Relaxed structures: TaSbO5

Hydrostatic pressure was applied to TaSbO5. The atoms and the lattice relaxed at each pressure.

TaSbO5 (I4mm), at 12 GPa, relaxed in PBEsol (VASP):
{"group": "I4mm", "cell": {"a": 5.267, "c": 8.52}, "sites": [["O", "2a", 0, 0, 0], ["O", "8c", 0.2494, 0.2494, 0.7477], ["Sb", "2a", 0, 0, 0.2197], ["Ta", "2a", 0, 0, 0.7894]]}
